Crystal record: ScTaO4 (Pc)

The starting structure is that of HfO2 (P2_1/c), with Hf replaced by equal parts of Sc and Ta in one ordered arrangement.

We optimised the atoms and lattice with plane-wave LDA, keeping the symmetry. For comparison we relaxed it with the machine-learned potential MACE-MPA-0+D3(BJ) and r2SCAN.

Computing times, on virtual CPUs of a shared Intel Xeon (Granite Rapids) server
Method | k-points | One run
LDA | 5×5×5 | 82 s on 1 CPU
r2SCAN | 5×5×5 | 72 s on 1 CPU
MACE-MPA-0+D3(BJ) | n/a | under 1 s on 1 CPU
One run is the wall time to compute the 12-atom cell from scratch, at fixed geometry with those k-points, plus any analysis of its bands, orbitals and charges, which differs between methods.

The crystal is monoclinic (Pc). Its primitive cell in POSCAR format:
ScTaO4
1.0
4.9529 0 0.0156
0 5.0312 0
-0.8359 0 5.0106
O Sc Ta
8 2 2
Direct
0.4574 0.4905 0.985
0.5678 0.9903 0.524
0.5678 0.0097 0.024
0.4574 0.5095 0.485
0.0617 0.1076 0.3256
0.9156 0.5897 0.1651
0.9156 0.4103 0.6651
0.0617 0.8924 0.8256
0.2762 0.2066 0.709
0.2762 0.7934 0.209
0.7213 0.7091 0.7912
0.7213 0.2909 0.2912

Sc has 7 O at 2.04 to 2.21 Å; Ta has 7 O at 1.90 to 2.13 Å.

Method | Formation energy (eV/atom) | Bulk modulus (GPa) | Shear modulus (GPa)
LDA | −3.552 | 195 | 106
MACE-MPA-0+D3(BJ) | −3.382 | 155 | 70
r2SCAN | −3.455 | 169 | 96

At 0 K, LDA finds no imaginary vibration at the zone centre.